Relaxed structures: La3Ru

The amount of Zr in La3Ru was varied, by putting it in place of one La atom (site 1 of 2) in cells of 32 and 16 atoms. In each cell the atoms and the lattice relaxed.

La3Ru (Pnma), relaxed in HISS:
{"group": "Pnma", "cell": {"a": 7.312, "b": 10.112, "c": 6.93}, "sites": [["La", "4c", 0.0771, 0.25, 0.1225], ["La", "8d", 0.1612, 0.065, 0.6758], ["Ru", "4c", 0.1339, 0.75, 0.4664]]}

Zr substituting for La (site 1 of 2) in La3Ru (Pnma), 4.17% Zr, relaxed in r2SCAN:
32
Lattice="-7.2882 0 -6.7811 7.2031 0 -6.6832 0 -10.0665 0" pbc="T T T"
Zr 0.4 -7.55 -12.384
La -1.211 -4.397 -11.307
La -1.211 -0.636 -11.307
Ru 0.856 -2.517 -10.377
Ru -0.847 -7.55 -10.002
La -4.17 -2.517 -9.21
La 3.082 -2.517 -9.168
La 1.094 -9.385 -8.94
La 1.094 -5.715 -8.94
La -2.544 -9.385 -7.894
La -2.544 -5.715 -7.894
La 4.778 -9.352 -7.844
La 4.778 -5.747 -7.844
La -0.55 -2.517 -7.658
Ru 2.687 -7.55 -7.07
Ru -4.596 -7.55 -6.981
Ru -2.743 -2.517 -6.495
Ru 4.48 -2.517 -6.426
La 0.473 -7.55 -5.761
La -4.884 -4.376 -5.589
La -4.884 -0.657 -5.589
La 2.428 -4.36 -5.526
La 2.428 -0.673 -5.526
La -1.201 -4.363 -4.543
La -1.201 -0.67 -4.543
La 4.16 -7.55 -4.351
La -3.23 -7.55 -4.323
Ru 0.893 -2.517 -3.653
Ru -0.904 -7.55 -3.134
La 1.122 -9.337 -2.095
La 1.122 -5.763 -2.095
La -0.518 -2.517 -0.962

Zr substituting for La (site 1 of 2) in La3Ru (Pnma), 4.17% Zr, relaxed in PBEsol:
32
Lattice="-7.2465 0 -6.4295 7.2036 0 -6.3815 0 -9.8709 0" pbc="T T T"
Zr 0.337 -7.403 -11.719
La -1.243 -4.302 -10.73
La -1.243 -0.634 -10.73
Ru 0.852 -2.468 -10.022
Ru -0.869 -7.403 -9.391
La -3.976 -2.468 -8.653
La 3.257 -2.468 -8.615
La 1.202 -9.19 -8.538
La 1.202 -5.616 -8.538
La -2.415 -9.206 -7.497
La -2.415 -5.601 -7.497
La 4.871 -9.16 -7.433
La 4.871 -5.646 -7.433
La -0.362 -2.468 -7.35
Ru 2.692 -7.403 -6.812
Ru -4.59 -7.403 -6.71
Ru -2.72 -2.468 -6.123
Ru 4.467 -2.468 -6.081
La 0.327 -7.403 -5.415
La -4.913 -4.28 -5.328
La 2.365 -4.268 -5.285
La -4.913 -0.655 -5.328
La 2.365 -0.668 -5.285
La -1.263 -4.272 -4.291
La -1.263 -0.663 -4.291
La -3.357 -7.403 -4.18
La 3.987 -7.403 -4.198
Ru 0.88 -2.468 -3.614
Ru -0.865 -7.403 -2.872
La 1.198 -9.168 -2.017
La 1.198 -5.638 -2.017
La -0.349 -2.468 -0.987

Zr substituting for La (site 1 of 2) in La3Ru (Pnma), 4.17% Zr, relaxed in HSE06:
32
Lattice="-7.3056 0 -6.8273 7.2389 0 -6.7486 0 -10.0559 0" pbc="T T T"
Zr 0.411 -7.542 -12.592
La -1.21 -4.399 -11.402
La -1.21 -0.629 -11.402
Ru 0.897 -2.514 -10.432
Ru -0.803 -7.542 -10.185
La -4.188 -2.514 -9.326
La 3.08 -2.514 -9.284
La 1.122 -9.379 -9.014
La 1.122 -5.705 -9.014
La -2.539 -9.391 -7.937
La 4.802 -9.358 -7.922
La -2.539 -5.693 -7.937
La 4.802 -5.726 -7.922
La -0.564 -2.514 -7.681
Ru 2.658 -7.542 -7.057
Ru -4.649 -7.542 -6.97
Ru -2.733 -2.514 -6.595
Ru 4.538 -2.514 -6.546
La 0.498 -7.542 -5.866
La -4.905 -4.381 -5.618
La 2.439 -4.365 -5.585
La 2.439 -0.663 -5.585
La -4.905 -0.647 -5.618
La -1.197 -4.359 -4.579
La -1.197 -0.669 -4.579
La -3.199 -7.542 -4.286
La 4.218 -7.542 -4.342
Ru 0.916 -2.514 -3.668
Ru -0.93 -7.542 -3.111
La 1.145 -9.33 -2.117
La 1.145 -5.753 -2.117
La -0.53 -2.514 -0.924

Zr substituting for La (site 1 of 2) in La3Ru (Pnma), 4.17% Zr, relaxed in HISS:
32
Lattice="-7.3178 0 -6.9195 7.2543 0 -6.8431 0 -10.0729 0" pbc="T T T"
Zr 0.436 -7.555 -12.847
La -1.209 -4.423 -11.556
La -1.209 -0.613 -11.556
Ru 0.914 -2.518 -10.526
Ru -0.78 -7.555 -10.402
La -4.221 -2.518 -9.508
La 3.051 -2.518 -9.457
La 1.14 -9.404 -9.129
La 1.14 -5.705 -9.129
La -2.545 -9.423 -8.046
La 4.815 -9.397 -8.037
La -2.545 -5.687 -8.046
La 4.815 -5.712 -8.037
La -0.593 -2.518 -7.73
Ru 2.644 -7.555 -7.116
Ru -4.698 -7.555 -7.031
Ru -2.717 -2.518 -6.716
Ru 4.56 -2.518 -6.669
La 0.523 -7.555 -6
La -4.92 -4.411 -5.683
La 2.436 -4.386 -5.652
La 2.436 -0.65 -5.652
La -4.92 -0.625 -5.683
La -1.209 -4.384 -4.641
La -1.209 -0.652 -4.641
La 4.286 -7.555 -4.363
La -3.159 -7.555 -4.275
Ru 0.952 -2.518 -3.657
Ru -0.99 -7.555 -3.221
La 1.16 -9.361 -2.158
La 1.16 -5.748 -2.158
La -0.561 -2.518 -0.878

Zr substituting for La (site 1 of 2) in La3Ru (Pnma), 8.33% Zr, relaxed in r2SCAN:
16
Lattice="0.0409 0 6.6263 7.2387 0 0.0474 0 10.0595 0" pbc="T T T"
Ru 4.526 7.545 0.18
Zr 0.422 2.515 1.063
La 2.369 5.686 1.206
La 2.369 9.403 1.206
La 6.081 5.659 2.178
La 6.081 9.431 2.178
La 4.057 2.515 2.319
Ru 0.916 7.545 2.986
Ru 6.505 2.515 3.44
La 3.236 7.545 4.27
La 1.189 0.734 4.556
La 1.189 4.296 4.556
La 4.878 0.726 5.559
La 4.878 4.304 5.559
La 6.819 7.545 5.734
Ru 2.722 2.515 6.399

Zr substituting for La (site 1 of 2) in La3Ru (Pnma), 8.33% Zr, relaxed in PBEsol:
16
Lattice="0.0463 0 6.388 7.193 0 0.0518 0 9.8179 0" pbc="T T T"
Ru 4.511 7.363 0.287
Zr 0.365 2.454 1.038
La 2.332 5.545 1.126
La 2.332 9.182 1.126
La 5.997 5.513 2.131
La 5.997 9.214 2.131
La 3.928 2.454 2.242
Ru 0.91 7.363 2.768
Ru 6.408 2.454 3.424
La 3.32 7.363 4.168
La 1.219 0.692 4.355
La 1.219 4.217 4.355
La 4.901 0.699 5.393
La 4.901 4.21 5.393
La 6.893 7.363 5.5
Ru 2.681 2.454 6.083

Zr substituting for La (site 1 of 2) in La3Ru (Pnma), 8.33% Zr, relaxed in HSE06:
16
Lattice="0.0307 0 6.6389 7.2921 0 0.036 0 10.0588 0" pbc="T T T"
Ru 4.583 7.544 0.115
Zr 0.416 2.515 1.053
La 2.363 5.695 1.211
La 2.363 9.393 1.211
La 6.116 5.663 2.175
La 6.116 9.425 2.175
La 4.077 2.515 2.321
Ru 0.924 7.544 2.987
Ru 6.574 2.515 3.397
La 3.258 7.544 4.274
La 1.21 0.751 4.574
La 1.21 4.278 4.574
La 4.917 0.731 5.559
La 4.917 4.299 5.559
La 6.845 7.544 5.747
Ru 2.694 2.515 6.465

Zr substituting for La (site 1 of 2) in La3Ru (Pnma), 8.33% Zr, relaxed in HISS:
16
Lattice="0.0591 0 6.8491 7.2054 0 0.0691 0 10.0439 0" pbc="T T T"
Ru 4.54 7.533 0.19
Zr 0.468 2.511 0.928
La 2.362 5.635 1.265
La 2.362 9.431 1.265
La 6.063 5.629 2.267
La 6.063 9.437 2.267
La 4.185 2.511 2.535
Ru 0.981 7.533 3.243
Ru 6.485 2.511 3.422
La 3.143 7.533 4.309
La 1.2 0.714 4.692
La 1.2 4.308 4.692
La 4.832 0.684 5.753
La 4.832 4.338 5.753
La 6.726 7.533 6.043
Ru 2.674 2.511 6.724
